Pb2CoCdO4 (P4/mmm)

This crystal was built from Pb2CuHgO4 (P4/mmm; itself made from HgBa2CuO4 by substitution) by replacing Cu by Co, then replacing Hg by Cd.

Method
We optimised the atoms and lattice with plane-wave PBEsol in Quantum ESPRESSO, keeping the symmetry. For comparison we relaxed it with the machine-learned potential MACE-MPA-0.

Computing times, on virtual CPUs of a shared Intel Xeon (Granite Rapids) server
Method | k-points | One run
PBEsol (Quantum ESPRESSO) | 10×10×4 | 2.8 min on 8 CPUs
r2SCAN (our DFT code) | 10×10×4 | not given
MACE-MPA-0 | n/a | under 1 s on 1 CPU
One run is the wall time to compute the 8-atom cell from scratch, at fixed geometry with those k-points, plus any analysis of its bands, orbitals and charges, which differs between methods.

A machine-learned potential finds that this structure, once disturbed, distorts and gains at least 75 meV per atom. Relaxed with PBEsol (our DFT code) in place of PBEsol (Quantum ESPRESSO), this cell has proportions that differ by 3%, so its geometry is uncertain. The density of states is a broadened average over interpolated bands, and can be 20% or more from the value at the Fermi level itself. PBEsol often misses the gap of magnetic compounds like this one. Bulk Pb2CoCdO4 was computed with parallel spins. At its relaxed geometry under PBEsol, one antiparallel start ends about 130 meV per magnetic atom higher, and no other order was tried.

Structure
data_Pb2CoCdO4
_symmetry_space_group_name_H-M 'P4/mmm'
_symmetry_Int_Tables_number 123
_cell_length_a 3.805
_cell_length_b 3.805
_cell_length_c 8.365
_cell_angle_alpha 90
_cell_angle_beta 90
_cell_angle_gamma 90
loop_
_atom_site_label
_atom_site_fract_x
_atom_site_fract_y
_atom_site_fract_z
O1 0 0 0.2503
O2 0 0.5 0.5
Co1 0 0 0.5
Cd1 0 0 0
Pb1 0.5 0.5 0.292

Stability
At 0 K, MACE-MPA-0 finds it unstable, with imaginary vibration at the zone centre (down to 100i cm⁻¹).

Properties
Method | Formation energy (eV/atom) | Spin moment per atom (μB) | Volume per atom (Å³) | Density of states at E_F (states/eV per atom)
PBEsol | −0.816 | 0.23 | 15.14 | 0.59
MACE-MPA-0 | n/a | n/a | 16.91 | n/a

It has no band gap in PBEsol, and the states at the Fermi level are mainly Co d and O p. In our DFT code, PBEsol converged to another spin state. Local-orbital PBE in the program CP2K has no result, as it didn't converge within the allowed steps. The hybrid HSEsol in our DFT code has no result, as its electronic state failed the program's own checks.